Relaxed structures: Ba2F5

The amount of Cl in Ba2F5 was varied, by putting it in place of one F atom (site 2 of 3) in cells of 28 and 14 atoms. In each cell the atoms and the lattice relaxed.

Ba2F5 (Ibam), relaxed in PBEsol (our DFT code):
{"group": "Ibam", "cell": {"a": 6.888, "b": 13.62, "c": 4.892}, "sites": [["Ba", "8j", 0.2342, 0.3814, 0.5], ["F", "4a", 0, 0, 0.25], ["F", "8g", 0, 0.2378, 0.25], ["F", "8j", 0.143, 0.4253, 0]]}

Ba2F5 (Ibam), relaxed in r2SCAN+SOC (our DFT code):
{"group": "Ibam", "cell": {"a": 6.963, "b": 13.735, "c": 4.929}, "sites": [["Ba", "8j", 0.2342, 0.3812, 0.5], ["F", "4a", 0, 0, 0.25], ["F", "8g", 0, 0.2382, 0.25], ["F", "8j", 0.1412, 0.4267, 0]]}

Ba2F5 (Ibam), relaxed in HSE06 (our DFT code):
{"group": "Ibam", "cell": {"a": 7.056, "b": 13.955, "c": 4.864}, "sites": [["Ba", "8j", 0.2312, 0.383, 0.5], ["F", "4a", 0, 0, 0.25], ["F", "8g", 0, 0.2361, 0.25], ["F", "8j", 0.1409, 0.4255, 0]]}

Cl substituting for F (site 2 of 3) in Ba2F5 (Ibam), 5% Cl, relaxed in r2SCAN (our DFT code):
28
Lattice="3.4943 6.9453 2.5259 -3.4943 6.9453 -2.5259 -6.962 0 5.0146" pbc="T T T"
F -3.459 7.01 -1.087
Ba -1.583 5.259 -0.02
F -0.91 7.935 -0.013
F -3.484 3.603 1.249
F -3.484 6.927 1.249
Cl -3.484 10.227 1.249
F 0.007 10.587 1.281
F 0.088 3.25 1.913
Ba -2.078 1.462 2.546
Ba -5.385 5.259 2.518
Ba 1.881 5.495 2.516
F -8.05 5.851 2.464
F -0.871 5.864 2.513
F -6.059 7.935 2.511
F 1.13 8.029 2.504
Ba -1.397 8.408 2.478
Ba -8.654 8.634 2.548
F -2.603 12.81 2.511
F -3.562 10.195 3.11
F -3.51 7.01 3.585
F -3.481 3.642 3.743
F -6.965 3.325 3.756
F -6.965 10.626 3.756
Ba -1.861 5.495 5.033
F -5.88 5.851 5.049
F -1.11 8.029 5.046
Ba -5.277 8.634 4.965
F -3.471 7.113 6.282

Cl substituting for F (site 2 of 3) in Ba2F5 (Ibam), 5% Cl, relaxed in PBEsol (our DFT code):
28
Lattice="3.4656 6.9041 2.4973 -3.4656 6.9041 -2.4973 -6.9091 0 4.9638" pbc="T T T"
F -3.432 6.966 -1.094
Ba -1.579 5.239 -0.027
F -0.904 7.892 -0.015
F -3.457 3.582 1.237
F -3.457 6.887 1.237
Cl -3.457 10.167 1.237
F 0.007 10.528 1.267
F 0.084 3.229 1.881
F -7.973 5.825 2.441
Ba -2.052 1.448 2.52
Ba -5.336 5.239 2.501
Ba 1.854 5.461 2.488
F -0.872 5.831 2.484
F -6.01 7.892 2.489
F 1.106 7.971 2.477
Ba -1.397 8.352 2.451
Ba -8.581 8.577 2.517
F -2.577 12.735 2.487
F -3.533 10.133 3.091
F -3.483 6.966 3.568
F -6.912 3.303 3.719
F -3.456 3.624 3.704
F -6.912 10.572 3.719
Ba -5.242 8.577 4.921
Ba -1.838 5.461 4.981
F -5.85 5.825 4.997
F -1.09 7.971 4.992
F -3.446 7.061 6.216

Cl substituting for F (site 2 of 3) in Ba2F5 (Ibam), 5% Cl, relaxed in optB88-vdW (CP2K):
28
Lattice="3.5239 6.9836 2.5682 -3.5239 6.9836 -2.5682 -7.0255 0 5.1052" pbc="T T T"
F -3.492 7.089 -1.108
Ba -1.608 5.281 -0.007
F -0.919 7.968 -0.005
F -3.516 3.629 1.272
F -3.516 6.937 1.272
Cl -3.516 10.275 1.272
F -0.016 10.651 1.315
F 0.103 3.252 1.937
F -8.141 5.87 2.514
F -6.112 7.968 2.55
Ba -1.415 8.46 2.524
F -2.627 12.856 2.543
Ba -2.092 1.477 2.589
Ba -5.424 5.281 2.552
Ba 1.905 5.522 2.566
F -0.88 5.872 2.57
F 1.145 8.096 2.553
Ba -8.731 8.695 2.598
F -3.611 10.236 3.176
F -3.539 7.089 3.653
F -7.028 3.357 3.825
F -3.491 3.667 3.798
F -7.028 10.683 3.825
Ba -1.888 5.522 5.116
F -5.916 5.87 5.136
F -1.128 8.096 5.128
Ba -5.325 8.695 5.052
F -3.504 7.146 6.393

Cl substituting for F (site 2 of 3) in Ba2F5 (Ibam), 10% Cl, relaxed in r2SCAN (our DFT code):
14
Lattice="0.0632 0 4.9294 7.1227 0 0.0896 -3.5298 7.1855 2.4199" pbc="T T T"
F 0.016 0.028 1.232
F 0.016 3.385 1.232
Ba 5.149 1.563 2.428
Ba 1.827 5.623 2.412
F -0.95 6.123 2.492
F 2.591 1.021 2.566
F 0.047 0.09 3.697
Cl 0.047 3.4 3.697
F 3.609 3.799 3.742
F 4.627 1.021 4.918
F 1.045 6.123 4.902
Ba -1.732 5.623 4.982
Ba 2.069 1.563 5.055
F 3.64 3.752 6.207

Cl substituting for F (site 2 of 3) in Ba2F5 (Ibam), 10% Cl, relaxed in PBEsol (our DFT code):
14
Lattice="0.0593 0 4.8675 7.0719 0 0.0835 -3.5063 7.1336 2.392" pbc="T T T"
F 0.015 0.027 1.217
F 0.015 3.352 1.217
Ba 5.116 1.549 2.4
Ba 1.81 5.581 2.387
F 2.576 1.012 2.527
F -0.947 6.081 2.459
F 0.044 0.08 3.651
Cl 0.044 3.378 3.651
F 3.58 3.78 3.692
F 1.036 6.081 4.842
F 4.585 1.012 4.858
Ba -1.721 5.581 4.914
Ba 2.045 1.549 4.984
F 3.61 3.737 6.126

Cl substituting for F (site 2 of 3) in Ba2F5 (Ibam), 10% Cl, relaxed in HSE06 (our DFT code):
14
Lattice="0.0537 0 4.9059 7.144 0 0.0752 -3.5451 7.3216 2.4153" pbc="T T T"
F 0.013 0.023 1.226
F 0.013 3.421 1.226
Ba 5.192 1.518 2.421
Ba 1.859 5.763 2.41
F 2.619 1.043 2.535
F -0.957 6.23 2.475
F 0.04 0.086 3.679
Cl 0.04 3.471 3.679
F 3.612 3.93 3.717
F 4.605 1.043 4.899
Ba -1.779 5.763 4.949
F 1.037 6.23 4.884
Ba 2.032 1.518 5.013
F 3.639 3.888 6.17

Cl substituting for F (site 2 of 3) in Ba2F5 (Ibam), 10% Cl, relaxed in optB88-vdW (CP2K):
14
Lattice="0.0659 0 5.0112 7.1759 0 0.0944 -3.555 7.2303 2.4584" pbc="T T T"
F 0.016 0.021 1.253
F 0.016 3.413 1.253
Ba 1.833 5.646 2.445
Ba 5.193 1.59 2.47
F -0.959 6.154 2.543
F 2.609 1.027 2.609
F 0.049 0.108 3.758
Cl 0.049 3.425 3.758
F 3.637 3.825 3.806
F 4.666 1.027 5.002
F 1.057 6.154 4.974
Ba 2.082 1.59 5.141
Ba -1.734 5.646 5.072
F 3.67 3.755 6.311
